Relaxed structures from a DFT study of N on Se's site in CdSe (P63mc)

They can include metastable forms and reference structures, such as a clean host or a free molecule. Learned potentials proposed many of the starting structures, and made any amorphous part.

A periodic cell (Cd24NSe23, charge +3, net moment 2 μB), relaxed in DD-RSH-CAM:
48
Lattice="8.6326 0 -7.0431 -4.3163 7.476 -7.0431 4.3163 7.476 7.0431" pbc="T T T"
Cd 1.65 8.431 -10.334
Se 6.382 8.775 -8.188
Se 4.251 5 -7.865
Se 2.143 8.666 -7.843
Cd 8.248 2.665 -7.221
Cd 6.359 6.368 -7.146
Cd 4.336 9.949 -7.091
Cd 8.49 9.905 -7.074
Cd 6.383 13.662 -7.007
Cd 2.099 6.171 -6.918
Cd 0.303 10.2 -6.868
Se 6.404 6.314 -4.482
Se 4.292 9.98 -4.459
Se 4.373 2.609 -4.419
Se 8.554 9.934 -4.42
Se 6.51 13.682 -4.394
Se -2.185 6.112 -4.278
Se 2.135 6.281 -4.31
Se 0.088 10.093 -4.301
Cd -1.979 8.638 -3.788
Cd 10.738 8.755 -3.585
Cd 4.354 12.419 -3.552
Cd 4.311 5.095 -3.487
Cd 6.394 8.771 -3.467
Cd 0.05 5.041 -3.373
Cd 8.579 5.592 -3.354
Cd 2.203 8.757 -3.438
Cd 8.585 12.361 -3.432
Cd 0.032 12.558 -3.38
Se 4.275 5.04 -0.87
Se 8.538 4.983 -0.856
Se 10.666 8.651 -0.906
Se 4.313 12.468 -0.907
Se 6.397 8.728 -0.812
Se 2.096 8.764 -0.818
Se -0.099 12.433 -0.79
Se -0.031 5.101 -0.735
Se 2.239 1.16 -0.339
Cd 8.565 9.988 -0.055
Cd 4.245 10.007 0.018
Cd 6.412 6.245 0.068
Cd 2.183 6.308 0.061
Cd 2.125 13.262 0.197
N 1.334 1.699 1.034
Se 2.208 6.242 2.683
Se 6.502 6.255 2.72
Se 4.247 10.067 2.7
Cd 6.458 8.815 2.909

A periodic cell (Cd24NSe23, charge +3, net moment 2 μB), relaxed in HSE06:
48
Lattice="8.6326 0 -7.0431 -4.3163 7.476 -7.0431 4.3163 7.476 7.0431" pbc="T T T"
Cd 1.65 8.431 -10.334
Se 6.382 8.775 -8.188
Se 4.251 5 -7.865
Se 2.143 8.666 -7.843
Cd 8.248 2.665 -7.221
Cd 6.359 6.368 -7.146
Cd 4.336 9.949 -7.091
Cd 8.49 9.905 -7.074
Cd 6.383 13.662 -7.007
Cd 2.099 6.171 -6.918
Cd 0.303 10.2 -6.868
Se 6.404 6.314 -4.482
Se 4.292 9.98 -4.459
Se 4.373 2.609 -4.419
Se 8.554 9.934 -4.42
Se 6.51 13.682 -4.394
Se -2.185 6.112 -4.278
Se 2.135 6.281 -4.31
Se 0.088 10.093 -4.301
Cd -1.979 8.638 -3.788
Cd 10.738 8.755 -3.585
Cd 4.354 12.419 -3.552
Cd 4.311 5.095 -3.487
Cd 6.394 8.771 -3.467
Cd 0.05 5.041 -3.373
Cd 8.579 5.592 -3.354
Cd 2.203 8.757 -3.438
Cd 8.585 12.361 -3.432
Cd 0.032 12.558 -3.38
Se 4.275 5.04 -0.87
Se 8.538 4.983 -0.856
Se 10.666 8.651 -0.906
Se 4.313 12.468 -0.907
Se 6.397 8.728 -0.812
Se 2.096 8.764 -0.818
Se -0.099 12.433 -0.79
Se -0.031 5.101 -0.735
Se 2.239 1.16 -0.339
Cd 8.565 9.988 -0.055
Cd 4.245 10.007 0.018
Cd 6.412 6.245 0.068
Cd 2.183 6.308 0.061
Cd 2.125 13.262 0.197
N 1.334 1.699 1.034
Se 2.208 6.242 2.683
Se 6.502 6.255 2.72
Se 4.247 10.067 2.7
Cd 6.458 8.815 2.909
